Relaxed structures: Sn3PtS5Te3

One point defect at a time was put into Sn3PtS5Te3: S vacancy (site 5 of 5); Sn vacancy (site 3 of 3); O interstitial. The perfect cell has 24 atoms. Its lattice was held, and the atoms relaxed.

A neutral S vacancy (site 5 of 5) in Sn3PtS5Te3 (Cm), 24-atom cell, relaxed in rVV10:
23
Lattice="1.4945 3.8683 -6.5305 -1.4945 3.8683 6.5305 12.4401 -1.9341 0.1199" pbc="T T T"
S 13.724 1.924 -6.167
Te 10.448 1.894 -4.913
S 7.366 3.726 -4.572
Sn 5.181 4.257 -3.377
Te 7.242 0.835 -2.816
Sn 11.609 1.921 -2.172
Te 3.051 3.823 -1.526
S 9.991 0.008 -1.293
S 9.933 3.804 -1.313
Sn 5.042 2.065 0.042
Sn 4.862 5.718 0.276
S 12.287 1.907 0.377
Pt 10.739 -0.019 0.986
Pt 10.74 3.834 0.981
Te 8.93 1.918 1.589
S 2.777 2.206 1.584
S 2.401 6.192 1.675
Sn 3.031 4.253 3.014
S 11.623 -0.001 3.278
S 11.601 3.804 3.272
Sn 10.045 1.894 4.345
Te 5.734 2.068 4.807
Te 1.662 3.859 5.404

A neutral Sn vacancy (site 3 of 3) in Sn3PtS5Te3 (Cm), 24-atom cell, relaxed in rVV10:
23
Lattice="1.4945 3.8683 -6.5305 -1.4945 3.8683 6.5305 12.4401 -1.9341 0.1199" pbc="T T T"
S 13.806 1.929 -6.338
Te 10.505 1.937 -5.086
S 7.54 3.762 -4.956
Sn 5.315 4.02 -3.526
Sn 11.614 1.936 -2.31
S 9.964 3.839 -1.456
S 9.976 0.03 -1.442
Te 3.272 3.781 -1.433
Te 5.193 1.929 -0.218
Sn 4.921 5.8 0.091
S 12.34 1.943 0.212
Pt 10.806 0.005 0.837
Pt 10.792 3.867 0.828
Te 9.016 1.933 1.427
S 6.047 3.981 1.583
S 2.576 1.929 1.731
S 2.868 5.801 1.764
Sn 3.818 3.709 3.001
S 11.642 3.861 3.128
S 11.645 0.012 3.153
Sn 10.071 1.934 4.207
Te 5.631 1.934 4.619
Te 1.778 3.957 5.098

A neutral O interstitial in Sn3PtS5Te3 (Cm), 24-atom cell, relaxed in rVV10:
25
Lattice="1.4945 3.8683 -6.5305 -1.4945 3.8683 6.5305 12.4401 -1.9341 0.1199" pbc="T T T"
Te 10.44 2.018 -5.149
S 7.466 3.835 -4.703
Sn 5.244 3.818 -3.174
Sn 11.555 2.001 -2.405
Te 6.877 1.801 -1.705
S 9.906 0.094 -1.569
S 9.893 3.923 -1.566
Te 3.086 3.825 -1.217
O 3.906 -0.091 -0.321
S 12.227 -1.859 0.099
S 12.233 2.013 0.129
Sn 4.805 1.826 0.309
Sn 4.867 5.791 0.386
Pt 10.703 0.095 0.722
Pt 10.701 3.95 0.731
Te 8.916 2.022 1.346
S 2.705 1.802 1.804
S 5.871 3.787 1.771
S 2.721 5.795 1.828
S 11.574 0.114 3.004
S 11.582 3.94 3.015
Sn 3.639 3.791 3.223
Sn 9.955 2.021 4.106
Te 1.116 3.604 4.676
Te 5.4 1.975 4.866
